Relaxed structures: CaSb2

In CaSb2, one Sb atom in 16 (next to 4 Ca and 8 Sb) was replaced by Ga, As or Bi. All runs used one cell of 24 atoms, in which the atoms and the lattice relaxed.

CaSb2 (Fddd), relaxed in PBEsol:
{"group": "Fddd", "origin": 2, "cell": {"a": 6.262, "b": 6.264, "c": 33.175}, "sites": [["Ca", "16g", 0.125, 0.125, 0.0514], ["Sb", "16g", 0.125, 0.125, 0.3777], ["Sb", "16g", 0.125, 0.125, 0.5306]]}

Ga substituting for Sb (next to 4 Ca and 8 Sb) in CaSb2 (Fddd), 1 in 16, relaxed in PBEsol:
24
Lattice="4.4036 4.3761 0 4.4394 -4.4125 0 -2.2018 -2.188 -16.5444" pbc="T T T"
Sb 0.01 -2.206 -16.439
Sb 4.43 -2.206 -16.439
Ca 2.22 -2.206 -14.073
Ca 2.202 2.188 -14.063
Sb 4.422 -0.018 -13.418
Sb 0 0 -13.33
Sb 0.01 -2.305 -11.312
Sb 4.429 -2.107 -11.312
Ca 2.303 -4.402 -10.679
Ca 2.136 -0.01 -10.679
Ga 4.422 -0.018 -8.534
Sb 0 0 -8.321
Sb 2.202 2.188 -8.161
Sb 2.22 -2.206 -8.142
Ca 2.179 -0.004 -5.844
Ca 6.664 -0.032 -5.844
Sb 4.427 -2.187 -5.254
Sb 4.416 2.151 -5.254
Sb 2.22 -2.206 -3.192
Sb 2.202 2.188 -3.199
Ca 0 0 -2.443
Ca 4.422 -0.018 -2.446
Sb 4.431 -2.215 -0.079
Sb 4.412 2.179 -0.079

Ga substituting for Sb (next to 4 Ca and 8 Sb) in CaSb2 (Fddd), 1 in 16, relaxed in HSE06:
24
Lattice="4.4232 4.3729 0 4.481 -4.4313 0 -2.2116 -2.1864 -17.2214" pbc="T T T"
Sb -0.014 -2.223 -17.123
Sb 4.495 -2.208 -17.123
Ca 2.241 -2.216 -14.731
Ca 2.212 2.186 -14.687
Sb 4.452 -0.029 -13.904
Sb 0 0 -13.728
Sb 0.013 -2.362 -11.825
Sb 4.468 -2.069 -11.825
Ca 2.379 -4.41 -11.075
Ca 2.102 -0.022 -11.075
Ga 4.452 -0.029 -8.975
Sb 0 0 -8.65
Sb 2.241 -2.216 -8.458
Sb 2.212 2.186 -8.459
Ca 2.159 -0.013 -6.114
Ca 6.745 -0.045 -6.114
Sb 4.466 -2.181 -5.411
Sb 4.438 2.122 -5.411
Sb 2.241 -2.216 -3.428
Sb 2.212 2.186 -3.424
Ca 0 0 -2.493
Ca 4.452 -0.029 -2.464
Sb 4.465 -2.249 -0.081
Sb 4.44 2.191 -0.081

As substituting for Sb (next to 4 Ca and 8 Sb) in CaSb2 (Fddd), 1 in 16, relaxed in PBEsol:
24
Lattice="4.3852 4.4332 0.0059 4.3987 -4.4466 0.0048 -2.2132 -2.2186 -16.518" pbc="T T T"
Sb -0.024 -2.216 -16.404
Sb 4.361 -2.231 -16.398
Ca 2.165 -2.211 -14.041
Ca 6.561 -2.228 -14.042
Sb 4.354 -4.438 -13.377
Sb 4.373 -0.003 -13.319
Sb 4.341 -2.275 -11.325
Sb -0.05 -2.162 -11.33
Ca 2.214 0.002 -10.694
Ca 2.066 -4.436 -10.487
Sb 0.062 -0.022 -8.346
As 4.176 0.006 -8.335
Sb 2.262 -2.085 -8.162
Sb 2.266 2.09 -8.161
Ca 6.495 -0.004 -5.972
Ca 2.23 0.001 -5.778
Sb 4.374 -2.257 -5.164
Sb 4.368 2.255 -5.163
Sb 2.188 -2.23 -3.125
Sb 6.576 -2.215 -3.12
Ca 4.387 -4.444 -2.429
Ca 4.373 -0.001 -2.427
Sb 4.396 -2.221 -0.069
Sb 4.395 2.216 -0.069

As substituting for Sb (next to 4 Ca and 8 Sb) in CaSb2 (Fddd), 1 in 16, relaxed in HSE06 (doubtful: the cells may differ in a second way, such as a distortion that only some of them made, so their differences needn't come from the stated change):
24
Lattice="4.322 4.5618 0.0159 4.3478 -4.5879 -0.0037 -2.1831 -2.3173 -17.3014" pbc="T T T"
Sb -0.012 -2.622 -17.192
Sb 4.312 -2.642 -17.185
Ca 2.15 -2.323 -14.713
Ca 2.132 2.205 -14.71
Sb -0.059 -0.077 -13.836
Sb 4.343 -0.08 -13.791
Sb 4.306 -2.298 -11.999
Sb -0.057 -2.213 -11.973
Ca 2.171 0.027 -11.198
Ca 2.057 -4.516 -10.894
Sb 0.118 0.015 -8.734
As 4.05 0.029 -8.734
Sb 2.255 -2.001 -8.539
Sb 2.176 2.054 -8.529
Ca 6.412 -0.002 -6.394
Ca 2.199 0.015 -6.053
Sb 4.321 -2.313 -5.369
Sb 4.314 2.323 -5.346
Sb 2.166 -2.256 -3.353
Sb 6.492 -2.257 -3.354
Ca 4.336 -4.554 -2.521
Ca 4.325 0.031 -2.507
Sb 4.33 -2.267 -0.1
Sb 4.319 2.31 -0.082

Bi substituting for Sb (next to 4 Ca and 8 Sb) in CaSb2 (Fddd), 1 in 16, relaxed in PBEsol:
24
Lattice="4.458 4.423 0 4.463 -4.428 0 -2.229 -2.2115 -16.5963" pbc="T T T"
Sb -0.003 -2.215 -16.506
Sb 4.466 -2.213 -16.506
Ca 2.232 -2.214 -14.164
Ca 2.229 2.211 -14.158
Sb 0 0 -13.471
Sb 4.461 -0.003 -13.498
Sb 0 -2.245 -11.442
Sb 4.463 -2.183 -11.442
Ca 2.279 -4.425 -10.784
Ca 2.184 -0.003 -10.784
Sb 0 0 -8.386
Bi 4.461 -0.003 -8.408
Sb 2.232 -2.214 -8.191
Sb 2.229 2.211 -8.183
Ca 2.191 -0.003 -5.818
Ca 6.73 -0.002 -5.818
Sb 4.463 -2.194 -5.147
Sb 4.458 2.189 -5.147
Sb 2.232 -2.214 -3.123
Sb 2.229 2.211 -3.122
Ca 0 0 -2.438
Ca 4.461 -0.003 -2.434
Sb 4.461 -2.218 -0.092
Sb 4.46 2.213 -0.092

Bi substituting for Sb (next to 4 Ca and 8 Sb) in CaSb2 (Fddd), 1 in 16, relaxed in HSE06 (doubtful: the cells may differ in a second way, such as a distortion that only some of them made, so their differences needn't come from the stated change):
24
Lattice="4.5094 4.4105 0 4.5372 -4.4384 0 -2.2547 -2.2052 -17.1806" pbc="T T T"
Sb -0.141 -2.236 -17.073
Sb 4.678 -2.203 -17.073
Ca 2.269 -2.219 -14.798
Ca 2.255 2.205 -14.592
Sb 0 0 -13.865
Sb 4.523 -0.014 -13.904
Sb 0.013 -2.25 -11.876
Sb 4.524 -2.188 -11.876
Ca 2.329 -4.431 -11.121
Ca 2.208 -0.008 -11.121
Sb 0 0 -8.682
Bi 4.523 -0.014 -8.71
Sb 2.269 -2.219 -8.467
Sb 2.255 2.205 -8.464
Ca 2.21 -0.006 -6.069
Ca 6.836 -0.022 -6.069
Sb 4.529 -2.19 -5.272
Sb 4.518 2.162 -5.272
Sb 2.269 -2.219 -3.342
Sb 2.255 2.205 -3.34
Ca 0 0 -2.58
Ca 4.523 -0.014 -2.386
Sb 4.516 -2.35 -0.107
Sb 4.531 2.322 -0.107
